Computed properties of Cu4Fe2SiGeS8 (Pm)

This crystal was built from Cu2CdSiS4 (Pmn21) by replacing 50% of the Si by Ge in an ordered pattern, then replacing Cd by Fe.

How was it computed?
We optimised the atoms and lattice with plane-wave HSE06 in our DFT code, keeping the symmetry. For comparison we relaxed it with r2SCAN (our DFT code) and the machine-learned potential SevenNet-l3i5.

Computing times, on virtual CPUs of a shared AMD EPYC server
Method | k-points | One run
HSE06 (our DFT code) | 2×2×2 | 1.8 min on 2 CPUs
r2SCAN (our DFT code) | 4×4×4 | 1.8 min on 4 CPUs
r2SCAN+rVV10 (our DFT code) | 4×4×4 | 59 s on 4 CPUs
HISS (our DFT code) | 3×3×3 | 4 min on 4 CPUs
SevenNet-l3i5 | n/a | under 1 s on 1 CPU
One run is the wall time to compute the 16-atom cell from scratch, at fixed geometry with those k-points, plus any analysis of its bands, orbitals and charges, which differs between methods. Semilocal runs correct the energies, forces and stresses of HSE06 (our DFT code) and HISS (our DFT code) for a coarse k-mesh, and a single run's time leaves them out.

The formation energy's elemental references include the S8 molecule. The HSE06 k-mesh is coarse, which can put its gap about 0.1 eV off. Bulk Cu4Fe2SiGeS8 was computed with parallel spins. At its relaxed geometry under PBEsol, one antiparallel start ends within 15 meV per magnetic atom, so the true order is left open.

What does the calculation predict?
Property | HSE06 | r2SCAN | SevenNet-l3i5
Band gap (eV) | 1.97 | 0.63 | n/a
Formation energy (eV/atom) | −0.628 | −0.535 | −0.383
Spin moment per atom (μB) | 0.50 | 0.50 | n/a
Volume per atom (Å³) | 18.74 | 18.18 | 18.41

The hybrid HISS in our DFT code disagrees on the band gap, giving 2.60 eV. AM05 in the program VASP disagrees on the band gap, giving 0.00 eV.

What is known of its stability?
At 0 K, HSE06 finds no imaginary vibration at the zone centre.

Where are the atoms?
The crystal is monoclinic (Pm). Its primitive cell in POSCAR format:
Cu4Fe2SiGeS8
1.0
7.5029 0 0
0 6.4636 0.007
0 0.0068 6.182
Ge Si S Cu Fe
1 1 8 4 2
Direct
0 0.3298 0.005
0.5 0.6697 0.5087
0 0.6552 0.1234
0.5 0.3576 0.6239
0 0.3206 0.6434
0.5 0.6777 0.1618
0.2424 0.1647 0.1251
0.2679 0.8292 0.6242
0.7576 0.1647 0.1251
0.7321 0.8292 0.6242
0.2516 0.8256 0.9991
0.2538 0.1725 0.4981
0.7484 0.8256 0.9991
0.7462 0.1725 0.4981
0 0.659 0.5082
0.5 0.3464 0.0098